Relaxed structures: WGeSi

One point defect at a time was put into WGeSi: Ge-on-Si antisite (next to 3 Ge, 2 Si and 5 W); Ge vacancy (next to 2 Ge, 3 Si and 5 W); Si-on-Ge antisite (next to 1 Ge, 4 Si and 5 W). The perfect cell has 27 atoms. Its lattice was held, and the atoms relaxed.

A neutral Ge-on-Si antisite (next to 3 Ge, 2 Si and 5 W) in WGeSi (Fmm2), 27-atom cell, relaxed in PBE (GPAW):
{"group": "Fmm2", "cell": {"a": 13.953, "b": 13.962, "c": 8.07}, "sites": [["Ge", "4a", 0, 0, 0.3319], ["Ge", "4a", 0, 0, 0.6639], ["Ge", "8c", 0, 0.169, 0.1664], ["Ge", "8d", 0.168, 0, 0.8344], ["Ge", "16e", 0.1664, 0.1691, 0.6658], ["Si", "8c", 0, 0.1658, 0.8401], ["Si", "8d", 0.1665, 0, 0.1617], ["Si", "16e", 0.1669, 0.164, 0.3376], ["W", "4a", 0, 0, 0.9986], ["W", "8c", 0, 0.1678, 0.4988], ["W", "8d", 0.1676, 0, 0.494], ["W", "16e", 0.1668, 0.1665, 0.0004]]}

A neutral Ge vacancy (next to 2 Ge, 3 Si and 5 W) in WGeSi (Fmm2), 27-atom cell, relaxed in PBE (GPAW):
{"group": "Fmm2", "cell": {"a": 13.953, "b": 13.962, "c": 8.07}, "sites": [["Ge", "8c", 0, 0.158, 0.1726], ["Ge", "8d", 0.1659, 0, 0.8304], ["Ge", "16e", 0.1667, 0.1697, 0.668], ["Si", "4a", 0, 0, 0.6374], ["Si", "8c", 0, 0.1648, 0.835], ["Si", "8d", 0.1602, 0, 0.1662], ["Si", "16e", 0.1633, 0.1605, 0.3386], ["W", "4a", 0, 0, 0.9849], ["W", "8c", 0, 0.172, 0.504], ["W", "8d", 0.1712, 0, 0.4995], ["W", "16e", 0.1676, 0.1673, 0.0007]]}

A neutral Si-on-Ge antisite (next to 1 Ge, 4 Si and 5 W) in WGeSi (Fmm2), 27-atom cell, relaxed in PBE (GPAW):
27
Lattice="6.9765 0 4.0349 -6.9765 0 4.0349 0 -6.981 4.0349" pbc="T T T"
Si 0 -4.613 2.714
Si -4.649 -0.003 2.727
Si 0 -0.001 2.733
Si 4.649 -0.003 2.727
W 0 -2.341 4.018
W 0 -6.969 4.063
Si 0 -4.691 5.32
Si -2.323 -2.289 5.337
Si 2.323 -2.289 5.337
Ge -2.323 -6.978 5.377
Ge 2.323 -6.978 5.377
Ge -2.327 -4.618 6.73
Ge 2.327 -4.618 6.73
Ge -4.648 -2.361 6.724
Ge 0 -2.363 6.73
Ge 4.648 -2.361 6.724
W -2.324 -6.979 8.105
W 2.324 -6.979 8.105
W -4.669 -4.658 8.051
W 0 -4.652 8.097
W 4.669 -4.658 8.051
W -2.326 -2.325 8.062
W 2.326 -2.325 8.062
Ge 0 -6.958 9.427
Si -2.295 -4.695 9.392
Si 2.295 -4.695 9.392
Si 0 -2.314 9.388
